Orthorhombic TaIr from first principles

The starting structure is a calculated one from the Alexandria database (agm003264250).

Our DFT code relaxed the cell in r2SCAN, with our DFT code's soft PAW datasets, plane waves to 500 eV, Gaussian smearing of 0.1 eV. A copy was also relaxed with PBEsol (our DFT code).

Computing times, on virtual CPUs of a shared AMD EPYC server
Method | k-points | One run
r2SCAN (our DFT code) | 7×9×7 | 80 s on 1 CPU
PBEsol (our DFT code) | 7×9×7 | 46 s on 1 CPU
OFR2 (VASP) | 7×9×7 | not given
r2SCAN+SOC (our DFT code) | 7×9×7 | 80 s on 2 CPUs
HSE06 (our DFT code) | 6×7×6 | 64 s on 6 CPUs
HSE12s+SOC (our DFT code) | 6×7×6 | 4.5 min on 16 CPUs
One run is the wall time to compute the 8-atom cell from scratch, at fixed geometry with those k-points, plus any analysis of its bands, orbitals and charges, which differs between methods.

The resistivity is only the part that phonons cause in a perfect, ordered crystal, by the Boltzmann equation with harmonic phonons and no thermal expansion. In tests, half of 74 compounds measured 1.1 to 2 times r2SCAN's value, or 1.2 to 2.1 times PBEsol's, in part from their defects. A quarter measured more, carbides often several times as much, and a few about a third less than was computed. Spin-orbit coupling is left out, and can matter with Ir or Ta: in tests with Ta, W, Re, Ir and Pt, leaving it out put the resistivity 4 to 36% low. The mean over directions is the inverse of the mean conductivity, and is near a polycrystal's value.

The crystal is orthorhombic (Pnma). Its primitive cell in JSON:
{"lattice_angstrom": [[5.2946, 0.0, 0.0], [0.0, 4.4627, 0.0], [0.0, 0.0, 5.4945]], "species": ["Ta", "Ta", "Ta", "Ta", "Ir", "Ir", "Ir", "Ir"], "fractional": [[0.6463, 0.25, 0.6183], [0.3537, 0.75, 0.3817], [0.8537, 0.75, 0.1183], [0.1463, 0.25, 0.8817], [0.5739, 0.25, 0.1405], [0.4261, 0.75, 0.8595], [0.9261, 0.75, 0.6405], [0.0739, 0.25, 0.3595]]}

Property | r2SCAN | PBEsol
Formation energy (eV/atom) | −0.627 | −0.554
Volume per atom (Å³) | 16.23 | 15.89
Resistivity from phonons at 300 K (mean over directions), in μΩ cm | 50.8 | 51.2
Bulk modulus (GPa) | n/a | 263

It has no band gap in r2SCAN, and the states at the Fermi level are mainly Ta d and Ir d. It has none in HSE06 or HSE12s+SOC either.

At 0 K, r2SCAN finds no imaginary vibration in a supercell of 96 atoms.